Relaxed structures from a DFT study of In on Si's site in Si3N4 (P63/m)

They can include metastable forms, forms that only their symmetry keeps from distorting, and reference structures, such as a clean host or a free molecule. Many lattices were held, and may come from another functional.

A supercell with the defect (1 In, 48 N and 35 Si atoms, charge -1), relaxed in r2SCAN:
84
Lattice="3.8027 -6.5864 5.8111 -7.6053 0 5.8111 -3.8027 -6.5864 -5.8111" pbc="T T T"
N -2.799 -8.745 -2.174
N -2.405 -4.579 -2.186
N -6.285 -6.439 -2.132
Si -4.03 -3.951 -2.112
N -1.173 -11.074 -0.993
Si -3.588 -9.281 -0.724
N -5.173 -8.564 -0.714
N -8.986 -6.813 -0.747
N -1.476 -6.747 -0.739
Si -6.207 -5.449 -0.713
Si -1.59 -5.03 -0.732
N -1.384 -1.949 -0.74
N -4.788 -4.461 -0.649
In -0.307 -10.487 0.73
N -7.602 -8.778 0.715
N -2.763 -8.779 0.729
N 0.03 -8.493 0.742
Si -6.012 -8.109 0.735
Si -8.978 -7.725 0.728
Si -1.407 -7.656 0.733
N -6.198 -6.39 0.747
N -2.396 -4.57 0.738
N -3.803 -2.196 0.729
Si -2.215 -1.506 0.722
Si -3.994 -3.914 0.758
Si -2.502 -12.06 2.233
Si -5.432 -11.663 2.171
N -3.855 -10.989 2.159
Si -3.593 -9.281 2.181
N -5.179 -8.56 2.186
N -8.979 -6.81 2.204
N -1.494 -6.749 2.204
Si -6.203 -5.44 2.192
Si 1.39 -5.408 2.168
Si -9.145 -5.08 2.186
Si -1.585 -5.034 2.195
N -7.557 -4.39 2.225
N -4.798 -4.432 2.189
N 0.008 -4.369 2.186
Si -7.391 -2.676 2.181
Si 0.211 -2.652 2.18
N -1.377 -1.956 2.179
N -1.168 -11.087 2.448
N -6.233 -11.212 3.63
Si -7.83 -10.515 3.574
N -2.8 -8.753 3.629
N -0.03 -8.814 3.642
Si -6.015 -8.114 3.648
Si 1.558 -8.134 3.603
Si -1.395 -7.745 3.623
N -6.189 -6.385 3.645
N 1.296 -6.429 3.57
N -2.426 -4.59 3.641
Si -4.009 -3.91 3.623
N -6.585 -2.163 3.631
N -3.804 -2.212 3.607
Si -2.219 -1.544 3.646
Si -5.173 -1.163 3.623
N -7.606 -8.794 3.65
Si -8.987 -7.745 3.652
N -3.757 -10.979 5.039
Si 1.304 -5.473 5.025
Si -5.345 -11.673 5.072
Si -3.589 -9.267 5.081
N -5.162 -8.546 5.091
N -1.427 -6.8 5.082
Si -6.214 -5.4 5.073
Si -1.621 -5.076 5.088
N -7.599 -4.367 5.091
N -4.827 -4.375 5.052
N -0.048 -4.401 5.089
Si -7.399 -2.648 5.081
N -6.037 -11.277 6.535
N -2.78 -8.774 6.536
Si -5.983 -8.022 6.534
Si -1.386 -7.75 6.531
N 1.381 -6.373 6.534
N -6.102 -6.301 6.52
N -2.462 -4.636 6.528
Si -4.023 -3.901 6.502
N -6.594 -2.144 6.536
N -4.822 -4.387 7.931
N -5.161 -8.543 7.981
N -1.418 -6.8 7.98

A supercell with the defect (1 In, 120 N and 89 Si atoms, charge -1), relaxed in r2SCAN:
210
Lattice="0 -13.1728 0 -11.408 -6.5864 0 0 0 -14.5277" pbc="T T T"
N -9.842 -17.867 -13.801
N -6.582 -15.364 -13.801
N -3.804 -15.36 -13.801
N -11.371 -15.066 -13.801
Si -9.778 -14.596 -13.801
Si -5.193 -14.333 -13.801
N -2.423 -12.951 -13.801
N -9.889 -12.87 -13.801
N -6.279 -11.228 -13.801
Si -7.834 -10.479 -13.801
In -0.303 -10.476 -13.801
N -7.599 -8.772 -13.801
N -2.76 -8.778 -13.801
N -10.394 -8.73 -13.801
Si -6.008 -8.103 -13.801
Si -8.976 -7.723 -13.801
Si -1.405 -7.654 -13.801
N -6.183 -6.378 -13.801
N -2.408 -4.575 -13.801
Si -4.001 -3.904 -13.801
Si -2.216 -1.497 -13.801
N -8.961 -15.118 -12.351
Si -5.437 -11.664 -12.351
N -3.862 -10.986 -12.353
N -5.173 -8.557 -12.351
N -4.793 -4.427 -12.351
Si -9.147 -18.257 -12.337
Si -7.392 -15.85 -12.343
N -5.233 -13.386 -12.347
Si -2.501 -12.051 -12.293
Si -10.014 -11.979 -12.341
N -8.632 -10.944 -12.329
Si -3.589 -9.28 -12.348
Si -11.2 -9.235 -12.346
N -8.973 -6.812 -12.323
N -1.484 -6.748 -12.323
Si -6.2 -5.434 -12.344
Si -1.594 -5.032 -12.337
N -7.56 -4.391 -12.299
N 0.001 -4.367 -12.342
N -1.381 -1.95 -12.342
N -1.171 -11.069 -12.08
N -10.019 -17.788 -10.887
N -6.586 -15.35 -10.888
Si -9.827 -14.697 -10.909
Si -5.188 -14.331 -10.891
N -10.005 -12.962 -10.904
N -6.249 -11.218 -10.886
Si -7.815 -10.488 -10.88
N -10.39 -8.754 -10.887
N -7.591 -8.782 -10.868
N -2.801 -8.755 -10.891
N -0.012 -8.794 -10.887
Si -6.001 -8.108 -10.894
Si -8.975 -7.749 -10.882
Si -1.393 -7.743 -10.901
N -6.174 -6.387 -10.891
N -2.419 -4.584 -10.877
Si -4.016 -3.922 -10.89
N -3.821 -2.214 -10.893
Si -2.234 -1.541 -10.882
N -2.502 -13.019 -10.847
Si -0.225 -10.529 -10.827
Si -9.192 -18.243 -9.439
Si -7.399 -15.851 -9.444
N -8.983 -15.142 -9.448
N -5.226 -13.384 -9.437
Si -10.028 -12.024 -9.444
Si -2.428 -12.033 -9.428
Si -5.396 -11.66 -9.442
N -11.406 -10.98 -9.436
N -8.63 -10.998 -9.435
N -3.804 -10.981 -9.437
N -1.013 -11.031 -9.373
Si -11.2 -9.263 -9.44
Si -3.592 -9.267 -9.441
N -5.177 -8.567 -9.437
N -9.006 -6.796 -9.431
N -1.412 -6.795 -9.44
Si -6.223 -5.439 -9.44
Si -1.589 -5.07 -9.438
N -7.6 -4.396 -9.428
N -4.818 -4.425 -9.437
N -1.378 -1.98 -9.436
N -10.018 -17.788 -7.98
N -11.406 -15.377 -7.982
N -6.59 -15.354 -7.989
Si -9.816 -14.7 -7.993
Si -5.19 -14.334 -7.989
N -10 -12.974 -7.991
N -2.41 -12.983 -7.977
N -6.232 -11.208 -7.988
Si -7.816 -10.506 -7.987
Si -0.2 -10.511 -7.966
N -10.391 -8.764 -7.987
N -7.606 -8.791 -7.982
N -2.784 -8.765 -7.988
Si -6.014 -8.116 -7.989
Si -8.985 -7.748 -7.986
Si -1.379 -7.75 -7.991
N -6.193 -6.391 -7.988
N -2.427 -4.622 -7.986
Si -4.012 -3.921 -7.989
N -3.808 -2.205 -7.989
Si -2.217 -1.528 -7.986
Si -9.183 -18.246 -6.537
Si -7.395 -15.854 -6.537
N -8.978 -15.146 -6.537
N -5.219 -13.385 -6.537
Si -10.028 -12.027 -6.537
Si -2.422 -12.027 -6.537
Si -5.393 -11.66 -6.537
N -8.625 -11.007 -6.537
N -3.802 -10.983 -6.538
N -1.017 -11.013 -6.537
Si -11.2 -9.267 -6.537
Si -3.591 -9.266 -6.537
N -5.178 -8.566 -6.537
N -9.01 -6.798 -6.537
N -1.407 -6.799 -6.537
Si -6.219 -5.441 -6.537
Si -1.591 -5.076 -6.537
N -7.594 -4.399 -6.538
N -4.817 -4.422 -6.537
N 0.001 -4.398 -6.538
N -1.378 -1.983 -6.537
N -10.018 -17.788 -5.094
N -11.406 -15.377 -5.092
N -6.59 -15.355 -5.086
Si -9.816 -14.7 -5.082
Si -5.19 -14.334 -5.085
N -10 -12.974 -5.084
N -2.41 -12.982 -5.098
N -6.232 -11.208 -5.087
Si -7.816 -10.506 -5.088
Si -0.2 -10.511 -5.109
N -10.391 -8.764 -5.088
N -7.606 -8.791 -5.092
N -2.784 -8.765 -5.087
Si -6.014 -8.116 -5.085
Si -8.985 -7.748 -5.088
Si -1.379 -7.75 -5.084
N -6.193 -6.391 -5.087
N -2.427 -4.622 -5.089
Si -4.012 -3.921 -5.086
N -3.808 -2.205 -5.086
Si -2.217 -1.528 -5.088
N -1.013 -11.032 -3.702
Si -9.192 -18.243 -3.635
Si -7.399 -15.851 -3.631
N -8.983 -15.142 -3.626
N -5.226 -13.384 -3.638
Si -10.028 -12.024 -3.631
Si -2.428 -12.033 -3.647
Si -5.396 -11.66 -3.633
N -11.406 -10.98 -3.639
N -8.63 -10.998 -3.639
N -3.805 -10.981 -3.637
Si -11.2 -9.263 -3.634
Si -3.592 -9.266 -3.633
N -5.177 -8.567 -3.638
N -9.006 -6.796 -3.643
N -1.412 -6.795 -3.635
Si -6.223 -5.439 -3.635
Si -1.589 -5.07 -3.637
N -7.6 -4.396 -3.647
N -4.818 -4.425 -3.637
N -1.378 -1.98 -3.639
N -10.019 -17.788 -2.188
N -6.586 -15.35 -2.187
Si -9.827 -14.697 -2.165
Si -5.188 -14.331 -2.183
N -10.005 -12.962 -2.171
N -2.502 -13.019 -2.227
N -6.249 -11.218 -2.188
Si -7.815 -10.488 -2.194
Si -0.225 -10.529 -2.247
N -10.39 -8.754 -2.188
N -7.591 -8.782 -2.206
N -2.801 -8.755 -2.184
N -0.012 -8.795 -2.187
Si -6.001 -8.108 -2.181
Si -8.975 -7.749 -2.192
Si -1.393 -7.743 -2.174
N -6.174 -6.387 -2.184
N -2.419 -4.584 -2.197
Si -4.016 -3.922 -2.185
N -3.821 -2.214 -2.181
Si -2.234 -1.541 -2.193
N -1.171 -11.069 -0.994
Si -2.501 -12.051 -0.782
N -8.973 -6.812 -0.752
N -1.484 -6.748 -0.752
N -7.56 -4.391 -0.776
Si -9.147 -18.257 -0.737
Si -7.392 -15.85 -0.731
N -8.961 -15.118 -0.724
N -5.233 -13.386 -0.727
Si -10.014 -11.979 -0.734
Si -5.437 -11.664 -0.723
N -3.862 -10.986 -0.721
N -8.632 -10.944 -0.745
Si -3.589 -9.28 -0.727
Si -11.2 -9.235 -0.728
N -5.173 -8.557 -0.724
Si -6.2 -5.434 -0.731
Si -1.595 -5.032 -0.738
N -4.793 -4.427 -0.724
N 0.001 -4.367 -0.733
N -1.381 -1.95 -0.733

A supercell with the defect (1 In, 48 N and 35 Si atoms, charge -1), relaxed in HSE06:
84
Lattice="3.7991 -6.5802 5.8041 -7.5982 0 5.8041 -3.7991 -6.5802 -5.8041" pbc="T T T"
N -2.795 -8.741 -2.172
N -2.405 -4.58 -2.184
N -6.279 -6.44 -2.13
Si -4.03 -3.952 -2.109
N -1.174 -11.067 -0.988
Si -3.583 -9.278 -0.722
N -5.168 -8.563 -0.714
N -8.977 -6.811 -0.745
N -1.473 -6.746 -0.738
Si -6.203 -5.451 -0.712
Si -1.59 -5.029 -0.731
N -1.382 -1.955 -0.739
N -4.785 -4.463 -0.648
In -0.306 -10.485 0.729
N -7.596 -8.776 0.714
N -2.762 -8.772 0.729
N 0.028 -8.495 0.741
Si -6.007 -8.11 0.734
Si -8.969 -7.722 0.727
Si -1.405 -7.654 0.732
N -6.193 -6.391 0.745
N -2.395 -4.571 0.738
N -3.8 -2.2 0.729
Si -2.213 -1.512 0.721
Si -3.992 -3.916 0.757
Si -2.502 -12.055 2.231
Si -5.428 -11.655 2.169
N -3.853 -10.983 2.157
Si -3.589 -9.278 2.179
N -5.174 -8.559 2.184
N -8.971 -6.808 2.201
N -1.491 -6.747 2.201
Si -6.199 -5.443 2.19
Si 1.387 -5.41 2.167
Si -9.136 -5.08 2.184
Si -1.584 -5.034 2.192
N -7.55 -4.391 2.223
N -4.795 -4.435 2.186
N 0.007 -4.37 2.184
Si -7.383 -2.679 2.179
Si 0.213 -2.656 2.178
N -1.375 -1.962 2.177
N -1.17 -11.08 2.443
N -6.229 -11.207 3.626
Si -7.826 -10.511 3.57
N -7.6 -8.791 3.646
N -0.03 -8.811 3.639
N -2.796 -8.749 3.625
Si -6.01 -8.114 3.643
Si 1.557 -8.134 3.599
Si -8.977 -7.742 3.648
Si -1.391 -7.741 3.619
N -6.185 -6.387 3.641
N 1.295 -6.43 3.567
N -2.426 -4.591 3.637
Si -4.008 -3.912 3.619
N -6.578 -2.166 3.627
N -3.801 -2.216 3.602
Si -2.217 -1.551 3.641
Si -5.167 -1.166 3.618
N -3.754 -10.974 5.033
Si 1.3 -5.475 5.02
N -4.825 -4.378 5.047
Si -5.34 -11.666 5.065
Si -3.585 -9.263 5.075
N -5.157 -8.544 5.086
N -1.425 -6.797 5.077
Si -6.211 -5.403 5.067
Si -1.62 -5.075 5.083
N -7.593 -4.368 5.086
N -0.049 -4.402 5.084
Si -7.391 -2.652 5.075
N -6.034 -11.272 6.527
N -2.776 -8.77 6.529
Si -5.979 -8.022 6.527
Si -1.383 -7.747 6.524
N 1.378 -6.374 6.526
N -6.098 -6.303 6.513
N -2.462 -4.637 6.521
Si -4.022 -3.903 6.495
N -6.587 -2.147 6.528
N -4.82 -4.39 7.922
N -5.156 -8.541 7.972
N -1.416 -6.797 7.97

A supercell with the defect (1 In, 48 N and 35 Si atoms, charge -1), relaxed in PBEsol:
84
Lattice="3.8129 -6.6042 5.8211 -7.6259 0 5.8211 -3.8129 -6.6042 -5.8211" pbc="T T T"
N -2.796 -8.77 -2.178
N -2.417 -4.586 -2.19
N -6.309 -6.474 -2.136
Si -4.052 -3.966 -2.116
N -1.189 -11.11 -0.989
Si -3.584 -9.315 -0.725
N -5.179 -8.602 -0.715
N -9.009 -6.824 -0.747
N -1.476 -6.761 -0.739
Si -6.232 -5.479 -0.715
Si -1.598 -5.037 -0.732
N -4.81 -4.484 -0.651
N -1.38 -1.969 -0.741
In -0.323 -10.523 0.732
N -7.624 -8.807 0.716
N -2.763 -8.803 0.731
N 0.03 -8.532 0.745
Si -6.024 -8.149 0.737
Si -8.995 -7.74 0.73
Si -1.405 -7.676 0.734
N -6.221 -6.424 0.747
N -2.408 -4.578 0.74
N -3.814 -2.208 0.731
Si -2.217 -1.529 0.723
Si -4.017 -3.929 0.759
Si -2.52 -12.11 2.235
Si -5.453 -11.688 2.175
N -3.867 -11.024 2.16
Si -3.591 -9.314 2.186
N -5.186 -8.598 2.19
N -9.001 -6.821 2.208
N -1.494 -6.763 2.207
Si -6.229 -5.472 2.196
Si 1.386 -5.438 2.175
Si -9.175 -5.086 2.191
Si -1.593 -5.042 2.199
N -4.822 -4.455 2.192
N -7.578 -4.407 2.23
N 0.008 -4.386 2.192
Si -7.398 -2.691 2.186
Si 0.225 -2.667 2.184
N -1.373 -1.977 2.183
N -1.183 -11.125 2.448
N -6.257 -11.238 3.637
Si -7.863 -10.546 3.582
N -2.796 -8.778 3.635
N -0.03 -8.845 3.65
Si 1.567 -8.176 3.609
Si -1.388 -7.762 3.628
N 1.292 -6.464 3.578
N -2.441 -4.599 3.648
Si -4.033 -3.925 3.628
N -6.591 -2.172 3.637
N -3.815 -2.224 3.612
Si -5.178 -1.161 3.629
N -7.627 -8.823 3.658
Si -6.027 -8.154 3.654
Si -9.003 -7.762 3.659
N -6.212 -6.42 3.651
Si -2.22 -1.567 3.652
N -3.767 -11.014 5.045
Si 1.296 -5.506 5.036
Si -5.365 -11.695 5.08
Si -3.586 -9.298 5.089
N -5.168 -8.583 5.101
N -1.426 -6.813 5.091
Si -6.24 -5.431 5.082
Si -1.631 -5.084 5.098
N -7.62 -4.384 5.102
N -4.853 -4.395 5.061
N -0.05 -4.419 5.101
Si -7.406 -2.663 5.09
N -6.065 -11.294 6.546
N -2.775 -8.802 6.548
Si -5.995 -8.063 6.547
Si -1.381 -7.767 6.543
N 1.378 -6.408 6.545
N -6.122 -6.336 6.533
N -2.479 -4.647 6.54
Si -4.048 -3.915 6.513
N -6.601 -2.152 6.548
N -4.848 -4.406 7.947
N -5.166 -8.579 7.995
N -1.418 -6.812 7.993
